Relaxed structures: Hf2GeSiO8

One point defect at a time was put into Hf2GeSiO8: O vacancy (next to 1 Ge); Ge-on-Hf antisite (site 2 of 2); F interstitial. The perfect cell has 24 atoms. Its lattice was held, and the atoms relaxed.

A neutral O vacancy (next to 1 Ge) in Hf2GeSiO8 (I-4), 24-atom cell, relaxed in PBEsol (VASP):
23
Lattice="-2.3896 2.3896 5.2023 2.3896 -2.3896 5.2023 4.7792 4.7792 0" pbc="T T T"
O 1.214 1.575 1.804
O 3.538 3.175 1.769
Si 4.767 2.426 2.599
Hf 2.443 0.023 2.675
O 5.558 3.679 3.348
O -0.796 1.179 3.435
O 3.993 1.202 3.42
O 0.784 3.602 3.409
O 3.196 3.706 4.327
O 1.586 1.071 4.364
Hf 4.774 0.027 5.183
Ge 2.364 2.414 5.209
Hf 4.852 4.68 5.172
Ge -2.156 2.216 5.39
O 0.975 3.143 6.04
O 5.851 3.16 6.013
O 3.675 1.599 6.073
O 3.57 4.086 6.901
O 1.121 0.785 6.976
Si 2.372 -0.002 7.794
Hf 4.761 2.433 7.802
O 3.948 3.474 9.506
O 0.805 1.337 9.584

A neutral Ge-on-Hf antisite (site 2 of 2) in Hf2GeSiO8 (I-4), 24-atom cell, relaxed in PBEsol (VASP):
24
Lattice="-2.3896 2.3896 5.2023 2.3896 -2.3896 5.2023 4.7792 4.7792 0" pbc="T T T"
O 1.255 1.549 1.816
O 3.573 3.198 1.762
Si 0 2.39 2.605
Ge 2.39 0 2.688
O 3.946 1.138 3.385
O -0.808 1.186 3.431
O 0.808 3.593 3.431
O 5.612 3.641 3.385
O 1.597 1.03 4.34
O 3.227 3.689 4.334
Ge 2.387 -2.373 5.202
Hf -0.014 0.031 5.208
Ge 2.392 2.373 5.202
Hf 0.014 4.748 5.208
O -1.065 1.593 6.044
O 1.065 3.187 6.044
O 3.708 1.546 6.064
O 5.851 3.233 6.064
O 1.134 0.841 7.019
O 3.596 3.971 6.964
Hf 4.779 2.39 7.798
Si 2.39 4.779 7.781
O 0.793 1.359 9.542
O 3.941 3.48 9.537

A neutral F interstitial in Hf2GeSiO8 (I-4), 24-atom cell, spin-polarized, relaxed in PBEsol (VASP):
25
Lattice="-2.3896 2.3896 5.2023 2.3896 -2.3896 5.2023 4.7792 4.7792 0" pbc="T T T"
Hf 2.299 2.331 0.038
O 3.507 3.31 1.648
O 1.125 1.497 1.708
Si 4.72 2.564 2.498
O -0.902 1.104 3.395
O 3.609 1.717 3.443
O 5.516 3.675 3.396
O 0.947 3.195 3.504
O 1.539 0.933 4.38
O 3.084 3.828 4.373
Ge 2.302 2.382 5.057
Ge 7.05 2.356 5.237
Hf 4.704 4.783 5.194
O 5.712 3.196 6.033
O -1.144 1.564 6.057
O 3.578 1.558 6.056
O 1.022 3.191 6.065
O 1.088 0.709 6.979
O 3.506 4.043 6.97
Si 2.304 -0.126 7.757
Hf 0.004 2.363 7.794
Hf 4.593 2.411 7.778
F 2.176 2.443 8.212
O 3.825 3.463 9.528
O 0.743 1.25 9.56
